Relaxed structures: Ag2CdGeS4

In Ag2CdGeS4, one Cd atom in 4 was replaced by Zn, Ga or Au. All runs used one cell of 32 atoms, in which the atoms and the lattice relaxed.

Ag2CdGeS4 (Pna21), relaxed in r2SCAN:
{"group": "Pna2_1", "cell": {"a": 13.823, "b": 8.041, "c": 6.637}, "sites": [["Ag", "4a", 0.0757, 0.2418, 0.9993], ["Ag", "4a", 0.1605, 0.9994, 0.4813], ["Cd", "4a", 0.1582, 0.4876, 0.4906], ["Ge", "4a", 0.0902, 0.7427, 0.9965], ["S", "4a", 0.0605, 0.2415, 0.6143], ["S", "4a", 0.092, 0.7456, 0.6613], ["S", "4a", 0.164, 0.5134, 0.1071], ["S", "4a", 0.1648, 0.9734, 0.1034]]}

Ag2CdGeS4 (Pna21), relaxed in r2SCAN+SOC:
{"group": "Pna2_1", "cell": {"a": 13.821, "b": 8.039, "c": 6.635}, "sites": [["Ag", "4a", 0.0758, 0.2418, 0.999], ["Ag", "4a", 0.1605, 0.999, 0.4816], ["Cd", "4a", 0.1584, 0.4877, 0.4906], ["Ge", "4a", 0.0902, 0.7426, 0.9966], ["S", "4a", 0.0606, 0.2415, 0.6141], ["S", "4a", 0.0918, 0.7453, 0.6613], ["S", "4a", 0.164, 0.5133, 0.1071], ["S", "4a", 0.1647, 0.9734, 0.1036]]}

Ag2CdGeS4 (Pna21), relaxed in revPBE0:
{"group": "Pna2_1", "cell": {"a": 13.963, "b": 8.184, "c": 6.694}, "sites": [["Ag", "4a", 0.0746, 0.2398, 0.9971], ["Ag", "4a", 0.161, 0.9966, 0.4849], ["Cd", "4a", 0.1592, 0.4875, 0.4923], ["Ge", "4a", 0.0901, 0.7413, 0.9966], ["S", "4a", 0.0603, 0.243, 0.6086], ["S", "4a", 0.0931, 0.7418, 0.6635], ["S", "4a", 0.1619, 0.5158, 0.1087], ["S", "4a", 0.1638, 0.9685, 0.1021]]}

Zn substituting for Cd in Ag2CdGeS4 (Pna21), 1 in 4, relaxed in r2SCAN:
32
Lattice="0.0022 0.0026 -6.5927 -0.0123 -8.0343 0.0031 -13.6862 -0.0212 0.0047" pbc="T T T"
Ge -5.633 -6.075 -6.564
Ag -5.803 -2.057 -6.585
Cd -9.022 -7.908 -6.525
Cd -2.168 -4.117 -6.503
Ag -9.144 -3.965 -6.452
Ag -12.569 -2.028 -6.53
Ag -2.205 -0.045 -6.457
S -12.305 -5.848 -4.37
S -5.614 -6.096 -4.34
S -2.206 -3.974 -3.961
S -9.254 -3.771 -3.956
S -12.746 -2.071 -3.983
S -6.061 -2.12 -4.044
S -2.184 -0.27 -3.956
S -9.118 -0.074 -3.989
Ag -0.903 -6.174 -3.282
Ag -7.949 -5.886 -3.3
Zn -11.517 -3.931 -3.28
Ge -8.146 -1.935 -3.264
Cd -4.661 -0.151 -3.26
Ag -11.601 -7.989 -3.19
Ag -4.646 -4.052 -3.178
Ge -1.175 -2.139 -3.243
S -1.213 -2.068 -1.025
S -8.126 -1.967 -1.045
S -11.467 -4.16 -0.921
S -4.619 -7.921 -0.712
S -11.466 -7.846 -0.67
S -0.858 -6.115 -0.724
S -7.715 -5.912 -0.742
S -4.6 -4.225 -0.667
Ge -12.445 -5.955 -0.016

Zn substituting for Cd in Ag2CdGeS4 (Pna21), 1 in 4, relaxed in PBEsol:
32
Lattice="0.0009 0.0016 -6.5274 -0.0138 -7.9107 0.0019 -13.582 -0.0237 0.0019" pbc="T T T"
Cd -8.967 -7.804 -6.471
Ge -5.605 -5.969 -6.503
Cd -2.165 -4.042 -6.451
Ag -12.492 -2.032 -6.464
Ag -5.768 -1.996 -6.509
Ag -9.099 -3.912 -6.391
Ag -2.208 -0.035 -6.393
S -5.597 -5.974 -4.269
S -12.239 -5.799 -4.29
S -5.972 -2.098 -4.022
S -12.616 -2.03 -3.971
S -9.062 -0.064 -3.953
S -2.209 -3.921 -3.929
S -9.17 -3.777 -3.934
S -2.161 -0.2 -3.934
Ag -7.888 -5.844 -3.258
Ag -11.478 -7.884 -3.154
Ag -0.913 -6.024 -3.244
Zn -11.419 -3.888 -3.249
Ge -1.156 -2.082 -3.22
Ge -8.066 -1.929 -3.237
Cd -4.612 -0.133 -3.229
Ag -4.586 -3.993 -3.149
S -8.042 -1.971 -1.008
S -1.189 -2.003 -0.992
S -11.367 -4.08 -0.902
S -7.692 -5.813 -0.755
S -11.389 -7.785 -0.679
S -4.569 -7.822 -0.703
S -0.884 -6.03 -0.742
S -4.574 -4.108 -0.68
Ge -12.364 -5.884 -0.013

Zn substituting for Cd in Ag2CdGeS4 (Pna21), 1 in 4, relaxed in r2SCAN+SOC:
32
Lattice="0.0023 0.0025 -6.5918 -0.0125 -8.0313 0.003 -13.6834 -0.0215 0.0047" pbc="T T T"
Ge -5.632 -6.073 -6.563
Ag -5.802 -2.056 -6.583
Cd -9.021 -7.907 -6.524
Cd -2.169 -4.115 -6.503
Ag -9.142 -3.965 -6.451
Ag -12.567 -2.028 -6.528
Ag -2.204 -0.044 -6.455
S -12.304 -5.846 -4.368
S -5.614 -6.094 -4.339
S -2.206 -3.972 -3.961
S -9.251 -3.771 -3.956
S -12.743 -2.07 -3.982
S -6.058 -2.12 -4.043
S -2.184 -0.268 -3.956
S -9.117 -0.075 -3.989
Ag -0.903 -6.17 -3.281
Ag -7.947 -5.886 -3.299
Zn -11.514 -3.93 -3.28
Ge -8.144 -1.935 -3.264
Cd -4.66 -0.15 -3.26
Ag -11.598 -7.986 -3.189
Ag -4.644 -4.052 -3.178
Ge -1.175 -2.137 -3.243
S -1.213 -2.066 -1.025
S -8.124 -1.967 -1.045
S -11.465 -4.159 -0.921
S -4.617 -7.919 -0.713
S -11.464 -7.844 -0.67
S -0.858 -6.113 -0.724
S -7.714 -5.911 -0.742
S -4.599 -4.223 -0.667
Ge -12.443 -5.953 -0.015

Zn substituting for Cd in Ag2CdGeS4 (Pna21), 1 in 4, relaxed in revPBE0:
32
Lattice="0.0023 0.0021 -6.6493 -0.0037 -8.1659 0.0025 -13.8394 -0.0067 0.0049" pbc="T T T"
Cd -9.127 -8.039 -6.596
Ge -5.684 -6.19 -6.62
Cd -2.197 -4.185 -6.577
Ag -5.886 -2.114 -6.633
Ag -12.738 -2.016 -6.592
Ag -9.224 -4.028 -6.529
Ag -2.227 -0.045 -6.533
S -5.651 -6.216 -4.392
S -12.441 -5.924 -4.411
S -2.214 -3.996 -4.015
S -9.337 -3.8 -3.98
S -12.905 -2.092 -3.993
S -6.129 -2.136 -4.046
S -2.205 -0.295 -3.982
S -9.184 -0.099 -4.038
Ag -0.928 -6.252 -3.302
Ag -8.01 -5.971 -3.318
Zn -11.643 -3.981 -3.307
Ge -1.191 -2.165 -3.276
Ge -8.229 -1.962 -3.294
Cd -4.707 -0.145 -3.29
Ag -11.68 -8.109 -3.239
Ag -4.694 -4.13 -3.222
S -1.251 -2.119 -1.052
S -8.231 -1.972 -1.069
S -11.609 -4.218 -0.907
S -4.683 -8.038 -0.722
S -11.592 -7.909 -0.667
S -0.844 -6.192 -0.702
S -7.779 -6.032 -0.718
S -4.655 -4.334 -0.664
Ge -12.575 -6.02 -0.005

Zn substituting for Cd in Ag2CdGeS4 (Pna21), 1 in 4, relaxed in HSE06:
32
Lattice="0.0019 0.0021 -6.6067 -0.0057 -8.0872 0.0025 -13.7482 -0.0099 0.004" pbc="T T T"
Cd -9.07 -7.966 -6.551
Ge -5.653 -6.124 -6.578
Ag -5.843 -2.084 -6.591
Cd -2.186 -4.142 -6.533
Ag -9.171 -3.994 -6.484
Ag -12.648 -2.009 -6.548
Ag -2.217 -0.041 -6.488
S -5.625 -6.146 -4.355
S -12.367 -5.88 -4.375
S -2.208 -3.967 -3.986
S -9.276 -3.784 -3.961
S -12.811 -2.072 -3.979
S -6.08 -2.12 -4.031
S -2.191 -0.274 -3.962
S -9.133 -0.092 -4.009
Ag -0.928 -6.183 -3.283
Ag -7.965 -5.928 -3.298
Zn -11.563 -3.95 -3.284
Ge -1.18 -2.139 -3.255
Ge -8.172 -1.95 -3.273
Cd -4.673 -0.142 -3.268
Ag -11.607 -8.036 -3.214
Ag -4.659 -4.087 -3.198
S -8.168 -1.966 -1.054
S -1.233 -2.088 -1.037
S -11.527 -4.176 -0.901
S -4.647 -7.968 -0.715
S -11.517 -7.858 -0.669
S -0.849 -6.138 -0.709
S -7.739 -5.969 -0.725
S -4.625 -4.273 -0.666
Ge -12.497 -5.973 -0.006

Ga substituting for Cd in Ag2CdGeS4 (Pna21), 1 in 4, relaxed in r2SCAN:
32
Lattice="0.0292 0.0594 -6.6613 -0.0135 -8.0744 0.072 -13.6125 -0.0236 0.0613" pbc="T T T"
Ge -5.606 -6.064 -6.58
Cd -2.143 -4.139 -6.556
Ag -9.052 -3.912 -6.558
Ag -5.658 -1.981 -6.594
Cd -8.961 -7.977 -6.507
Ag -12.598 -1.946 -6.5
Ag -2.17 -0.012 -6.467
S -5.593 -6.112 -4.347
S -12.202 -5.794 -4.119
S -5.983 -2.127 -4.069
S -2.189 -3.971 -3.997
S -9.183 -3.756 -4.026
S -12.653 -2.026 -3.961
S -2.121 -0.235 -3.973
S -9.049 -0.072 -4.019
Ge -8.056 -1.903 -3.272
Cd -4.61 -0.112 -3.301
Ag -7.906 -5.898 -3.239
Ga -11.401 -3.86 -3.222
Ge -1.191 -2.14 -3.248
Ag -0.897 -6.121 -3.139
Ag -4.613 -4.089 -3.143
Ag -11.475 -7.945 -2.984
S -7.984 -1.99 -1.063
S -11.383 -3.93 -0.967
S -1.299 -2.105 -1.032
S -4.596 -7.949 -0.674
S -7.728 -5.996 -0.676
S -0.879 -6.197 -0.617
S -4.614 -4.27 -0.632
S -11.42 -7.991 -0.492
Ge -12.309 -5.949 0.098

Ga substituting for Cd in Ag2CdGeS4 (Pna21), 1 in 4, relaxed in PBEsol:
32
Lattice="0.0246 0.0461 -6.5867 -0.0143 -7.944 0.0562 -13.5373 -0.0246 0.0514" pbc="T T T"
Cd -8.926 -7.861 -6.464
Ge -5.59 -5.959 -6.521
Cd -2.147 -4.076 -6.494
Ag -9.026 -3.866 -6.485
Ag -5.654 -1.947 -6.511
Ag -12.539 -1.966 -6.438
Ag -2.197 -0.02 -6.403
S -5.591 -5.983 -4.277
S -12.16 -5.757 -4.079
S -2.195 -3.929 -3.958
S -9.109 -3.763 -4.003
S -5.907 -2.098 -4.037
S -12.559 -1.984 -3.955
S -9.016 -0.06 -3.984
S -2.108 -0.166 -3.948
Cd -4.57 -0.09 -3.261
Ag -7.867 -5.853 -3.215
Ga -11.326 -3.823 -3.203
Ge -1.181 -2.085 -3.221
Ge -7.993 -1.892 -3.241
Ag -0.902 -5.982 -3.126
Ag -4.56 -4.022 -3.126
Ag -11.383 -7.858 -2.986
S -7.928 -1.985 -1.021
S -1.269 -2.042 -0.992
S -11.308 -3.884 -0.937
S -4.564 -7.844 -0.671
S -0.911 -6.109 -0.656
S -7.712 -5.88 -0.707
S -4.587 -4.145 -0.656
S -11.36 -7.915 -0.535
Ge -12.265 -5.88 0.074

Ga substituting for Cd in Ag2CdGeS4 (Pna21), 1 in 4, relaxed in r2SCAN+SOC:
32
Lattice="0.0295 0.0595 -6.6604 -0.0133 -8.0713 0.0722 -13.6094 -0.0232 0.0619" pbc="T T T"
Ge -5.605 -6.061 -6.579
Cd -2.142 -4.138 -6.554
Ag -9.051 -3.909 -6.557
Ag -5.655 -1.979 -6.593
Cd -8.959 -7.974 -6.506
Ag -12.595 -1.949 -6.498
Ag -2.169 -0.011 -6.466
S -5.592 -6.109 -4.346
S -12.2 -5.792 -4.117
S -5.98 -2.125 -4.069
S -2.189 -3.97 -3.996
S -9.18 -3.755 -4.026
S -12.65 -2.024 -3.961
S -2.121 -0.233 -3.973
S -9.047 -0.072 -4.019
Ge -8.053 -1.902 -3.271
Cd -4.609 -0.11 -3.3
Ag -7.905 -5.896 -3.238
Ga -11.398 -3.858 -3.221
Ge -1.191 -2.139 -3.247
Ag -0.897 -6.118 -3.136
Ag -4.612 -4.086 -3.142
Ag -11.472 -7.941 -2.982
S -7.981 -1.989 -1.063
S -11.38 -3.928 -0.966
S -1.299 -2.104 -1.032
S -4.593 -7.945 -0.674
S -7.727 -5.993 -0.676
S -0.878 -6.194 -0.616
S -4.612 -4.267 -0.631
S -11.418 -7.992 -0.492
Ge -12.305 -5.948 0.099

Ga substituting for Cd in Ag2CdGeS4 (Pna21), 1 in 4, relaxed in HSE06:
32
Lattice="0.0246 0.0421 -6.6703 -0.0078 -8.1302 0.0507 -13.6795 -0.0141 0.0516" pbc="T T T"
Cd -9.02 -8.04 -6.56
Ge -5.629 -6.134 -6.606
Cd -2.169 -4.171 -6.587
Ag -9.092 -3.965 -6.583
Ag -5.729 -2.044 -6.613
Ag -12.636 -1.949 -6.551
Ag -2.185 -0.023 -6.511
S -5.603 -6.175 -4.375
S -12.253 -5.816 -4.141
S -6.018 -2.134 -4.061
S -2.19 -3.979 -4.023
S -9.23 -3.77 -4.019
S -12.725 -2.052 -3.969
S -2.134 -0.259 -3.985
S -9.072 -0.094 -4.046
Ag -7.925 -5.963 -3.256
Ge -1.196 -2.155 -3.261
Ge -8.097 -1.925 -3.284
Cd -4.626 -0.118 -3.302
Ag -0.906 -6.159 -3.168
Ag -4.63 -4.127 -3.181
Ga -11.464 -3.885 -3.223
Ag -11.495 -8.012 -3.051
S -8.052 -1.988 -1.075
S -11.451 -3.983 -0.952
S -1.296 -2.126 -1.046
S -4.635 -8.008 -0.691
S -7.749 -6.043 -0.678
S -0.884 -6.209 -0.629
S -4.639 -4.321 -0.646
S -11.472 -7.998 -0.535
Ge -12.383 -5.976 0.083

Au substituting for Cd in Ag2CdGeS4 (Pna21), 1 in 4, relaxed in r2SCAN:
32
Lattice="-0.0449 0.0534 -6.5693 0.0111 -7.972 0.0646 -13.9018 0.0197 -0.0938" pbc="T T T"
Cd -9.205 -7.782 -6.46
Ge -5.725 -5.973 -6.525
Ge -12.652 -5.941 -6.523
Cd -2.227 -4 -6.514
Ag -2.276 -7.867 -6.414
Ag -9.068 -3.879 -6.349
S -5.751 -5.955 -4.304
S -12.453 -5.829 -4.296
S -13.147 -1.972 -4.311
S -6.161 -1.996 -4.083
S -2.326 -3.882 -3.964
S -2.302 -0.132 -3.97
S -9.28 -0.008 -3.984
S -9.416 -3.659 -3.929
Ag -0.901 -5.982 -3.273
Ag -8.111 -5.71 -3.321
Ge -1.31 -2.017 -3.309
Ge -8.26 -1.887 -3.306
Ag -11.796 -0.094 -3.31
Cd -4.782 -0.041 -3.278
Ag -4.773 -3.898 -3.173
Au -12.177 -3.598 -2.91
S -1.242 -1.975 -1.077
S -8.215 -1.914 -1.075
S -7.747 -5.901 -0.763
S -11.391 -4.303 -0.804
S -11.607 -7.857 -0.683
S -4.635 -7.858 -0.671
S -0.773 -6.025 -0.69
S -4.624 -4.187 -0.675
Ag -12.732 -2.22 -0.359
Ag -5.898 -2.051 -0.061

Au substituting for Cd in Ag2CdGeS4 (Pna21), 1 in 4, relaxed in PBEsol:
32
Lattice="-0.0445 0.0466 -6.5049 0.0081 -7.85 0.0568 -13.7704 0.0141 -0.0931" pbc="T T T"
Ge -12.556 -5.858 -6.466
Ge -5.686 -5.868 -6.466
Cd -2.218 -3.939 -6.46
Ag -2.274 -7.762 -6.352
Cd -9.124 -7.687 -6.403
Ag -9.044 -3.85 -6.283
S -12.985 -1.927 -4.312
S -12.345 -5.759 -4.222
S -5.73 -5.846 -4.234
S -6.064 -1.993 -4.045
S -2.302 -3.851 -3.931
S -9.341 -3.674 -3.885
S -2.271 -0.078 -3.945
S -9.216 -0.015 -3.941
Ag -8.044 -5.689 -3.281
Ge -1.275 -1.975 -3.284
Ge -8.171 -1.893 -3.265
Ag -11.676 -0.112 -3.275
Ag -0.891 -5.869 -3.243
Ag -4.681 -3.865 -3.151
Cd -4.723 -0.035 -3.244
Au -12.004 -3.556 -2.944
S -8.122 -1.928 -1.024
S -1.213 -1.924 -1.042
S -7.715 -5.8 -0.775
S -11.288 -4.202 -0.798
S -11.494 -7.764 -0.71
S -4.581 -7.754 -0.666
S -0.81 -5.949 -0.718
S -4.595 -4.063 -0.685
Ag -12.618 -2.175 -0.376
Ag -5.846 -1.978 -0.032

Au substituting for Cd in Ag2CdGeS4 (Pna21), 1 in 4, relaxed in r2SCAN+SOC:
32
Lattice="-0.0473 0.0508 -6.5649 0.0089 -7.9712 0.0615 -13.9026 0.0158 -0.0989" pbc="T T T"
Cd -9.205 -7.78 -6.46
Ge -5.727 -5.974 -6.527
Ge -12.66 -5.946 -6.518
Cd -2.235 -4.003 -6.514
Ag -2.286 -7.872 -6.415
Ag -9.066 -3.884 -6.35
S -5.748 -5.956 -4.307
S -12.468 -5.84 -4.29
S -13.137 -1.993 -4.311
S -6.165 -1.993 -4.086
S -2.331 -3.881 -3.964
S -2.298 -0.137 -3.969
S -9.282 -0.006 -3.982
S -9.419 -3.658 -3.928
Ag -0.922 -5.979 -3.266
Ag -8.114 -5.713 -3.332
Ge -1.307 -2.021 -3.309
Ge -8.264 -1.887 -3.306
Ag -11.796 -0.114 -3.313
Cd -4.781 -0.044 -3.28
Ag -4.783 -3.895 -3.177
Au -12.176 -3.621 -2.915
S -1.237 -1.977 -1.077
S -8.218 -1.911 -1.076
S -7.746 -5.901 -0.772
S -11.398 -4.305 -0.804
S -11.607 -7.854 -0.686
S -4.637 -7.859 -0.678
S -0.777 -6.025 -0.686
S -4.625 -4.185 -0.681
Ag -12.731 -2.217 -0.379
Ag -5.9 -2.051 -0.067

Au substituting for Cd in Ag2CdGeS4 (Pna21), 1 in 4, relaxed in HSE06:
32
Lattice="-0.044 0.0534 -6.5973 -0.0074 -8.0214 0.0646 -13.9469 -0.0126 -0.0922" pbc="T T T"
Ge -12.725 -5.99 -6.56
Ge -5.76 -6.016 -6.557
Cd -2.271 -4.041 -6.564
Cd -9.235 -7.855 -6.492
Ag -2.307 0.048 -6.519
Ag -9.163 -3.905 -6.406
S -5.753 -6.011 -4.338
S -12.554 -5.907 -4.321
S -13.162 -1.997 -4.269
S -6.172 -2.013 -4.076
S -2.308 -3.893 -4.008
S -2.304 -0.172 -3.987
S -9.269 -0.032 -4.01
S -9.418 -3.689 -3.948
Ag -0.973 -6.044 -3.257
Ag -8.112 -5.761 -3.31
Ge -1.303 -2.042 -3.317
Ge -8.277 -1.918 -3.319
Ag -11.772 -0.093 -3.328
Cd -4.794 -0.05 -3.297
Ag -4.769 -3.952 -3.204
Au -12.216 -3.735 -2.995
S -1.243 -2.034 -1.091
S -8.25 -1.937 -1.088
S -11.517 -4.332 -0.813
S -11.656 -7.898 -0.672
S -4.684 -7.899 -0.689
S -0.81 -6.082 -0.667
S -7.792 -5.951 -0.735
S -4.669 -4.228 -0.68
Ag -12.784 -2.2 -0.286
Ag -5.933 -2.052 -0.037
